Orthorhombic Na4Au2PSb from first principles

This crystal was derived from Na4Ag2PSb (Amm2) by replacing Ag by Au.

We optimised the atoms and lattice with plane-wave r2SCAN in our DFT code, keeping the symmetry. We then ran the hybrid HSE06 (VASP) on the result. For comparison we relaxed it with PBEsol (our DFT code) and the machine-learned potential PET-OMat-S.

Computing times, on virtual CPUs of a shared AMD EPYC server
Method | k-points | One run
r2SCAN (our DFT code) | 7×7×7 | 2.7 min on 1 CPU
PBEsol (our DFT code) | 7×7×7 | 87 s on 1 CPU
MS1 (VASP) | 7×7×7 | not given
HSE06 (VASP) | 4×4×4 | not given
HSE12s (our DFT code) | 7×7×7 | 3.4 min on 8 CPUs
PET-OMat-S | n/a | under 1 s on 1 CPU
One run is the wall time to compute the 8-atom cell from scratch, at fixed geometry with those k-points, plus any analysis of its bands, orbitals and charges, which differs between methods.

Spin-orbit coupling is left out of the properties listed below, though the crystal holds Sb. The formation energy's elemental references include orthorhombic P.

data_Na4Au2PSb
_symmetry_space_group_name_H-M 'Amm2'
_symmetry_Int_Tables_number 38
_cell_length_a 5.78
_cell_length_b 8.977
_cell_length_c 7.271
_cell_angle_alpha 90
_cell_angle_beta 90
_cell_angle_gamma 90
loop_
_atom_site_label
_atom_site_fract_x
_atom_site_fract_y
_atom_site_fract_z
Na1 0 0.3257 0.4938
Na2 0.5 0.1835 0.2969
P1 0.5 0 0.9394
Au1 0.251 0 0.6767
Sb1 0 0 0.3658

Property | r2SCAN | HSE06 | PBEsol | PET-OMat-S
Band gap (eV) | 0.53 | 0.75 | 0.21 | n/a
Formation energy (eV/atom) | −0.549 | n/a | −0.430 | −0.474
Volume per atom (Å³) | 23.58 | n/a | 23.19 | 24.35
Bulk modulus (GPa) | n/a | n/a | 32 | 28
Harmonic-mean hole mass (m_e) | 0.41 | n/a | n/a | n/a
Shear modulus (GPa) | n/a | n/a | 16 | 11

In r2SCAN the gap is nearly direct. MS1 in the program VASP disagrees on the harmonic-mean hole mass, giving 0.22 m_e. r2SCAN+SOC in our DFT code has no result, as its electronic state failed the program's own checks.

At 0 K, r2SCAN finds no imaginary vibration at the zone centre.